Relaxed structures: Si2CGe

The amount of B in Si2CGe was varied, by putting it in place of one C atom (site 1 of 3) in cells of 36 and 24 atoms. In each cell the atoms and the lattice relaxed.

Si2CGe (Cm), relaxed in LDA (Quantum ESPRESSO):
{"group": "Cm", "cell": {"a": 11.512, "b": 3.385, "c": 9.88, "beta": 115.06}, "sites": [["C", "2a", 0.0107, 0, 0.0245], ["C", "2a", 0.1599, 0.5, 0.3331], ["C", "2a", 0.4955, 0.5, 0.4779], ["Ge", "2a", 0.1615, 0.5, 0.8199], ["Ge", "2a", 0.3344, 0, 0.1707], ["Ge", "2a", 0.3368, 0, 0.66], ["Si", "2a", 0.0022, 0.5, 0.5795], ["Si", "2a", 0.0219, 0.5, 0.134], ["Si", "2a", 0.1411, 0, 0.4308], ["Si", "2a", 0.1444, 0, 0.9649], ["Si", "2a", 0.3253, 0.5, 0.3204], ["Si", "2a", 0.3663, 0.5, 0.8343]]}

B substituting for C (site 1 of 3) in Si2CGe (Cm), 11.1% B, relaxed in LDA (Quantum ESPRESSO):
36
Lattice="5.7802 -5.0316 -0.0158 -5.7802 -5.0316 0.0158 4.2283 0 -9.0619" pbc="T T T"
Si 2.406 -6.706 -8.753
Si 2.406 -3.357 -8.753
Si 8.164 -5.032 -8.744
Si 5.054 -6.728 -7.582
Si 5.054 -3.336 -7.582
Si -0.681 -5.032 -7.52
Ge 1.563 -8.377 -7.407
Ge 1.615 -5.032 -7.386
Ge 1.563 -1.686 -7.407
Ge 4.675 -8.395 -5.956
Ge 4.705 -5.032 -5.975
Ge 4.675 -1.668 -5.956
Si 2.425 -8.385 -5.251
Si 2.425 -1.679 -5.251
Si 2.46 -5.032 -5.242
C 2.08 -6.707 -4.321
C -3.702 -5.032 -4.306
C 2.08 -3.356 -4.321
Si 0.194 -6.709 -3.906
Si 5.989 -5.032 -3.907
Si 0.194 -3.355 -3.906
C -0.427 -8.369 -3.043
C -0.449 -5.032 -3.014
C -0.427 -1.694 -3.043
Si 3.405 -6.702 -2.924
Si -2.405 -5.032 -2.891
Si 3.405 -3.361 -2.924
Ge 2.626 -8.361 -1.553
Ge 2.626 -1.703 -1.553
Ge 2.621 -5.032 -1.539
Si 0.3 -8.346 -1.234
Si 0.302 -5.032 -1.222
Si 0.3 -1.717 -1.234
C -0.032 -6.678 -0.232
B 5.78 -5.032 -0.248
C -0.032 -3.385 -0.232

B substituting for C (site 1 of 3) in Si2CGe (Cm), 16.7% B, relaxed in LDA (Quantum ESPRESSO):
24
Lattice="-5.7961 1.6656 0.0222 0.0004 6.6641 -0.0017 -1.5458 -1.6639 -9.1002" pbc="T T T"
Si -3.365 1.66 -8.793
Si -3.404 5.01 -8.768
Si -6.509 3.314 -7.623
Si -6.485 6.684 -7.544
Ge -4.197 0.018 -7.391
Ge -4.218 3.322 -7.432
Ge -1.09 3.316 -5.992
Ge -1.088 0.018 -5.944
Si -3.35 3.325 -5.272
Si -3.336 0.009 -5.246
C -3.703 1.675 -4.309
C -3.704 4.991 -4.338
Si -5.583 1.677 -3.881
Si -5.592 4.986 -3.925
C -6.221 6.641 -3.057
C -6.23 3.355 -3.023
Si -2.363 4.999 -2.954
Si -2.391 1.668 -2.905
Ge -3.165 3.367 -1.533
Ge -3.179 6.633 -1.533
Si -5.5 3.359 -1.219
Si -5.506 6.632 -1.235
B -5.807 1.666 -0.21
C -5.83 4.993 -0.225
